Crystal record: TaNbC2 (C2)

TaNbC2 was built from TaNbN2 (C2; itself made from TaN by substitution) by replacing N by C.

How was it computed?
Structure relaxed by PBE in the program VASP. Also run on that structure: r2SCAN (Quantum ESPRESSO). Relaxed separately: the machine-learned potential PET-OMat-S.

Computing times, on virtual CPUs of a shared server
Method | k-points | One run
PBE (VASP) | 7×7×7 | not given
r2SCAN (Quantum ESPRESSO) | 7×7×7 | 17 min on 16 CPUs
PET-OMat-S | n/a | under 1 s on 1 CPU
One run is the wall time to compute the 12-atom cell from scratch, at fixed geometry with those k-points, plus any analysis of its bands, orbitals and charges, which differs between methods.

The density of states is a broadened average over interpolated bands, and can be 20% or more from the value at the Fermi level itself. The formation energy's elemental references include diamond-cubic C.

Where are the atoms?
The crystal is monoclinic (C2). Its primitive cell in POSCAR format:
TaNbC2
1.0
4.5971 -3.0109 2.6518
4.5971 -3.0109 -2.6518
-0.0005 6.0219 0
C Nb Ta
6 3 3
Direct
0.4032 0.5968 0
0.0003 0.4064 0.7037
0.5961 0.0001 0.7986
0.4074 0.5926 0.5
0.9999 0.4039 0.2014
0.5936 0.9997 0.2963
0.6671 0.6664 0.417
0.3336 0.3329 0.583
0.9989 0.0011 0.5
0.0006 0.9994 0
0.6661 0.6668 0.9164
0.3332 0.3339 0.0836

What does the calculation predict?
Property | PBE | PET-OMat-S | r2SCAN
Formation energy (eV/atom) | −0.137 | −0.154 | n/a
Volume per atom (Å³) | 12.23 | 12.33 | n/a
Bulk modulus (GPa) | n/a | 253 | n/a
Density of states within 0.4 eV of E_F (states/eV per atom) | 0.59 | n/a | 0.54

It has no band gap in PBE, and the states at the Fermi level are mainly Nb d and Ta d.

What has been measured?
A sample of this composition has been made, with a cell that fits Fm-3m (Demirskyi et al., 2022).

What is known of its stability?
At 0 K, PET-OMat-S finds no imaginary vibration at the zone centre.